Relaxed structures: W2MoSi6

Films of W2MoSi6 with (001) faces were cut to different thicknesses. Each has the bulk's composition, and bare surfaces. Indices refer to the conventional cell of the ordered crystal (C2/m). On the tetragonal axes of the simpler crystal in which Mo and W aren't told apart, (001) is of the type {114}. The in-plane lattice was held at the bulk's, and all atoms relaxed.

W2MoSi6 (C2/m), relaxed in PBE:
{"group": "C2/m", "cell": {"a": 12.046, "b": 4.563, "c": 4.547, "beta": 100.68}, "sites": [["Mo", "2b", 0, 0.5, 0], ["Si", "4i", 0.055, 0, 0.7802], ["Si", "4i", 0.1112, 0.5, 0.5533], ["Si", "4i", 0.2213, 0.5, 0.1125], ["W", "4i", 0.1665, 0, 0.3333]]}

The (001) surface of W2MoSi6 (C2/m), 4.5 Å film, relaxed in PBE:
9
Lattice="4.5628 0 0 -2.2814 6.0228 0 0 0 16.9923" pbc="T T F"
Si 0 0.009 6.739
Si 0 4.731 7.023
Si 2.281 3.339 7.439
W 0 2.297 7.793
Mo 2.281 0.843 8.496
W 2.281 5.412 9.199
Si 0 4.369 9.553
Si 2.281 2.978 9.969
Si 0 1.677 10.253

The (001) surface of W2MoSi6 (C2/m), 8.9 Å film, relaxed in PBE:
18
Lattice="4.5628 0 0 -2.2814 6.0228 0 0 0 21.4607" pbc="T T F"
Si 0 4.972 6.69
W 0 2.562 7.149
Si 0 0.03 7.445
Si 2.281 3.429 7.854
Mo 2.281 0.822 8.504
Si 0 4.259 9.047
Si 0 1.691 9.498
W 2.281 5.143 9.939
Si 2.281 2.547 10.478
Si 0 6.004 10.983
W 0 3.409 11.522
Si 0 0.838 11.962
Si 2.281 4.293 12.414
Mo 2.281 1.707 12.957
Si 0 5.122 13.607
Si 0 2.499 14.016
W 2.281 5.99 14.312
Si 2.281 3.579 14.771

The (001) surface of W2MoSi6 (C2/m), 13.4 Å film, relaxed in PBE:
27
Lattice="4.5628 0 0 -2.2814 6.0228 0 0 0 25.9292" pbc="T T F"
Si 0 4.967 6.687
W 0 2.554 7.149
Si 0 0.012 7.46
Si 2.281 3.419 7.857
Mo 2.281 0.817 8.489
Si 0 4.255 9.039
Si 0 1.678 9.494
W 2.281 5.131 9.965
Si 2.281 2.553 10.46
Si 0 5.999 10.952
W 0 3.403 11.49
Si 0 0.828 11.972
Si 2.281 4.258 12.456
Mo 2.281 1.686 12.965
Si 0 5.136 13.473
Si 0 2.543 13.957
W 2.281 5.991 14.439
Si 2.281 3.395 14.977
Si 2.281 0.819 15.469
W 0 4.263 15.964
Si 0 1.694 16.435
Si 2.281 5.139 16.89
Mo 2.281 2.554 17.44
Si 0 5.975 18.072
Si 0 3.36 18.469
W 0 0.817 18.78
Si 2.281 4.427 19.242

The (001) surface of W2MoSi6 (C2/m), 17.9 Å film, relaxed in PBE:
36
Lattice="4.5628 0 0 -2.2814 6.0228 0 0 0 30.3976" pbc="T T F"
Si 0 4.964 6.685
W 0 2.551 7.149
Si 0 0.007 7.462
Si 2.281 3.415 7.855
Mo 2.281 0.813 8.49
Si 0 4.251 9.037
Si 0 1.673 9.493
W 2.281 5.128 9.967
Si 2.281 2.549 10.457
Si 0 5.995 10.947
W 0 3.399 11.492
Si 0 0.82 11.974
Si 2.281 4.253 12.453
Mo 2.281 1.68 12.961
Si 0 5.132 13.464
Si 0 2.53 13.95
W 2.281 5.981 14.455
Si 2.281 3.399 14.959
Si 2.281 0.816 15.439
W 0 4.256 15.942
Si 0 1.684 16.448
Si 2.281 5.105 16.934
Mo 2.281 2.534 17.436
Si 0 5.984 17.944
Si 0 3.394 18.423
W 0 0.815 18.906
Si 2.281 4.242 19.451
Si 2.281 1.665 19.94
W 0 5.109 20.43
Si 0 2.541 20.905
Si 2.281 5.986 21.36
Mo 2.281 3.401 21.907
Si 2.281 0.799 22.542
Si 0 4.207 22.935
W 0 1.663 23.248
Si 2.281 5.273 23.713
